Relaxed structures: YbNi2Si2

In YbNi2Si2, every Ni atom was replaced by Cu, Ru, Pd or Pt. Each began in the structure of YbNi2Si2, and the atoms and the lattice relaxed within its symmetry.

YbNi2Si2 (I4/mmm), relaxed in PBEsol (VASP):
{"group": "I4/mmm", "cell": {"a": 3.935, "c": 9.433}, "sites": [["Ni", "4d", 0, 0.5, 0.25], ["Si", "4e", 0, 0, 0.3705], ["Yb", "2a", 0, 0, 0]]}

YbNi2Si2 (I4/mmm), relaxed in N12 (VASP):
{"group": "I4/mmm", "cell": {"a": 3.904, "c": 9.341}, "sites": [["Ni", "4d", 0, 0.5, 0.25], ["Si", "4e", 0, 0, 0.3732], ["Yb", "2a", 0, 0, 0]]}

YbCu2Si2 (I4/mmm), relaxed in PBEsol (VASP):
{"group": "I4/mmm", "cell": {"a": 3.991, "c": 9.679}, "sites": [["Cu", "4d", 0, 0.5, 0.25], ["Si", "4e", 0, 0, 0.3796], ["Yb", "2a", 0, 0, 0]]}

YbCu2Si2 (I4/mmm), relaxed in HSE06 (our DFT code):
{"group": "I4/mmm", "cell": {"a": 4.025, "c": 9.945}, "sites": [["Cu", "4d", 0, 0.5, 0.25], ["Si", "4e", 0, 0, 0.3827], ["Yb", "2a", 0, 0, 0]]}

YbRu2Si2 (I4/mmm), relaxed in r2SCAN (our DFT code):
{"group": "I4/mmm", "cell": {"a": 4.163, "c": 9.537}, "sites": [["Ru", "4d", 0, 0.5, 0.25], ["Si", "4e", 0, 0, 0.3667], ["Yb", "2a", 0, 0, 0]]}

YbRu2Si2 (I4/mmm), relaxed in PBEsol (VASP):
{"group": "I4/mmm", "cell": {"a": 4.169, "c": 9.324}, "sites": [["Ru", "4d", 0, 0.5, 0.25], ["Si", "4e", 0, 0, 0.3666], ["Yb", "2a", 0, 0, 0]]}

YbPd2Si2 (I4/mmm), relaxed in r2SCAN (our DFT code):
{"group": "I4/mmm", "cell": {"a": 4.134, "c": 9.918}, "sites": [["Pd", "4d", 0, 0.5, 0.25], ["Si", "4e", 0, 0, 0.3826], ["Yb", "2a", 0, 0, 0]]}

YbPd2Si2 (I4/mmm), relaxed in HSE06 (our DFT code):
{"group": "I4/mmm", "cell": {"a": 4.199, "c": 9.824}, "sites": [["Pd", "4d", 0, 0.5, 0.25], ["Si", "4e", 0, 0, 0.3789], ["Yb", "2a", 0, 0, 0]]}

YbPt2Si2 (I4/mmm), unstable to distortion according to a learned potential, relaxed in r2SCAN (our DFT code) (doubtful):
{"group": "I4/mmm", "cell": {"a": 4.171, "c": 9.819}, "sites": [["Pt", "4d", 0, 0.5, 0.25], ["Si", "4e", 0, 0, 0.3803], ["Yb", "2a", 0, 0, 0]]}

YbPt2Si2 (I4/mmm), unstable to distortion according to a learned potential, relaxed in PBEsol (VASP):
{"group": "I4/mmm", "cell": {"a": 4.171, "c": 9.712}, "sites": [["Pt", "4d", 0, 0.5, 0.25], ["Si", "4e", 0, 0, 0.3785], ["Yb", "2a", 0, 0, 0]]}

YbPt2Si2 (I4/mmm), unstable to distortion according to a learned potential, relaxed in N12 (VASP):
{"group": "I4/mmm", "cell": {"a": 4.124, "c": 9.699}, "sites": [["Pt", "4d", 0, 0.5, 0.25], ["Si", "4e", 0, 0, 0.3818], ["Yb", "2a", 0, 0, 0]]}

YbPt2Si2 (I4/mmm), unstable to distortion according to a learned potential, relaxed in HSE06 (our DFT code):
{"group": "I4/mmm", "cell": {"a": 4.181, "c": 9.904}, "sites": [["Pt", "4d", 0, 0.5, 0.25], ["Si", "4e", 0, 0, 0.3784], ["Yb", "2a", 0, 0, 0]]}

YbPd2Si2 (I4/mmm), held on the lattice of YbNi2Si2, relaxed in r2SCAN (our DFT code):
{"group": "I4/mmm", "cell": {"a": 3.917, "c": 9.556}, "sites": [["Pd", "4d", 0, 0.5, 0.25], ["Si", "4e", 0, 0, 0.3864], ["Yb", "2a", 0, 0, 0]]}

YbPd2Si2 (I4/mmm), held on the lattice of YbNi2Si2, relaxed in PBEsol (VASP):
{"group": "I4/mmm", "cell": {"a": 3.935, "c": 9.433}, "sites": [["Pd", "4d", 0, 0.5, 0.25], ["Si", "4e", 0, 0, 0.3844], ["Yb", "2a", 0, 0, 0]]}

YbPd2Si2 (I4/mmm), held on the lattice of YbNi2Si2, relaxed in HSE06 (our DFT code):
{"group": "I4/mmm", "cell": {"a": 3.969, "c": 9.522}, "sites": [["Pd", "4d", 0, 0.5, 0.25], ["Si", "4e", 0, 0, 0.3843], ["Yb", "2a", 0, 0, 0]]}
